Relaxed structures: Sr2HfTiO6

In Sr2HfTiO6, a fraction x of the Hf atoms was replaced by Zr. Every composition used one cell of 20 atoms with 2 of these sites, and the atoms and the lattice relaxed.

Sr2HfTiO6 (Amm2), relaxed in PBEsol:
{"group": "Amm2", "cell": {"a": 7.916, "b": 5.702, "c": 5.757}, "sites": [["Hf", "2b", 0.5, 0, 0.4963], ["O", "4c", 0.239, 0, 0.4768], ["O", "4d", 0, 0.2454, 0.7373], ["O", "4e", 0.5, 0.2425, 0.2324], ["Sr", "4c", 0.2387, 0, 0.0219], ["Ti", "2a", 0, 0, 0.5265]]}
